Relaxed structures: InTe

Biaxial strain was applied to a sheet of InTe in its plane. Positive strain is tensile. Only the atoms relaxed in the strained cells.

A sheet of InTe, -1% biaxial strain in its plane, relaxed in PBE (Quantum ESPRESSO):
4
Lattice="4.3309 0 0 -2.1655 3.7507 0 0 0 18.6793" pbc="T T F"
Te 2.165 1.25 6.518
In 0 2.5 7.931
In 0 2.5 10.748
Te 2.165 1.25 12.162
